Relaxed structures: Ni3AuZn2

Films of Ni3AuZn2 were cut with (110) or (101) faces. Each has the bulk's composition, and bare surfaces. Indices refer to the conventional cell of the ordered crystal (P4/mmm). The in-plane lattice was held at the bulk's, and all atoms relaxed.

The (101) surface of Ni3AuZn2 (P4/mmm), 8.0 Å film, relaxed in r2SCAN (VASP):
18
Lattice="9.6575 0 0 0 2.8364 0 0 0 20.1998" pbc="T T F"
Zn 1.079 1.418 6.571
Ni 6.014 0 6.754
Au 3.865 1.418 7.079
Ni 9.043 0 7.589
Ni 1.984 0 8.291
Zn 7.172 1.418 8.272
Ni 5.201 0 9.02
Zn 0.31 1.418 9.398
Ni 8.062 0 10.1
Au 3.234 1.418 10.1
Zn 6.157 1.418 10.802
Ni 1.266 0 11.18
Ni 4.483 0 11.909
Zn 8.953 1.418 11.928
Ni 7.081 0 12.611
Au 2.602 1.418 13.121
Ni 0.453 0 13.446
Zn 5.388 1.418 13.628

The (101) surface of Ni3AuZn2 (P4/mmm), 8.0 Å film, relaxed in PBEsol (VASP):
18
Lattice="9.7483 0 0 0 2.8011 0 0 0 20.1998" pbc="T T F"
Zn 1.077 1.401 6.602
Ni 5.98 0 6.759
Au 3.842 1.401 7.122
Ni 9.123 0 7.637
Ni 1.973 0 8.334
Zn 7.212 1.401 8.253
Ni 5.212 0 9.016
Zn 0.302 1.401 9.436
Ni 8.138 0 10.1
Au 3.264 1.401 10.1
Zn 6.226 1.401 10.764
Ni 1.316 0 11.183
Ni 4.555 0 11.865
Zn 9.065 1.401 11.947
Ni 7.153 0 12.562
Au 2.686 1.401 13.078
Ni 0.548 0 13.441
Zn 5.451 1.401 13.598
